Relaxed structures: PdNiGeSi

Biaxial strain was applied to PdNiGeSi in the (001) plane. Positive strain is tensile. Indices refer to the conventional cell of the ordered crystal (P21/m). The atoms and the rest of the lattice relaxed, so that the only stress is the imposed one.

PdNiGeSi (P21/m), +1.5% biaxial strain in the (001) plane, relaxed in PBE:
{"group": "P2_1/m", "cell": {"a": 5.57, "b": 3.501, "c": 6.008, "beta": 90.42}, "sites": [["Ge", "2e", 0.211, 0.75, 0.5814], ["Ni", "2e", 0.4985, 0.25, 0.7077], ["Pd", "2e", 0.0068, 0.75, 0.1869], ["Si", "2e", 0.3334, 0.25, 0.0769]]}

PdNiGeSi (P21/m), +3% biaxial strain in the (001) plane, relaxed in PBE:
{"group": "P2_1/m", "cell": {"a": 5.652, "b": 3.553, "c": 5.903, "beta": 90.53}, "sites": [["Ge", "2e", 0.2118, 0.75, 0.5864], ["Ni", "2e", 0.4992, 0.25, 0.7057], ["Pd", "2e", 0.0069, 0.75, 0.1873], ["Si", "2e", 0.3333, 0.25, 0.0794]]}

PdNiGeSi (P21/m), +4.5% biaxial strain in the (001) plane, relaxed in PBE:
{"group": "P2_1/m", "cell": {"a": 5.735, "b": 3.605, "c": 5.789, "beta": 90.7}, "sites": [["Ge", "2e", 0.2136, 0.75, 0.5922], ["Ni", "2e", 0.4999, 0.75, 0.2966], ["Pd", "2e", 0.0071, 0.75, 0.188], ["Si", "2e", 0.3334, 0.25, 0.082]]}

PdNiGeSi (P21/m), +4.5% biaxial strain in the (001) plane, other dimensions held, relaxed in PBE:
{"group": "P2_1/m", "cell": {"a": 5.735, "b": 3.605, "c": 6.114, "beta": 90.32}, "sites": [["Ge", "2e", 0.2161, 0.75, 0.5834], ["Ni", "2e", 0.4963, 0.75, 0.2853], ["Pd", "2e", 0.0019, 0.75, 0.188], ["Si", "2e", 0.3292, 0.25, 0.0768]]}
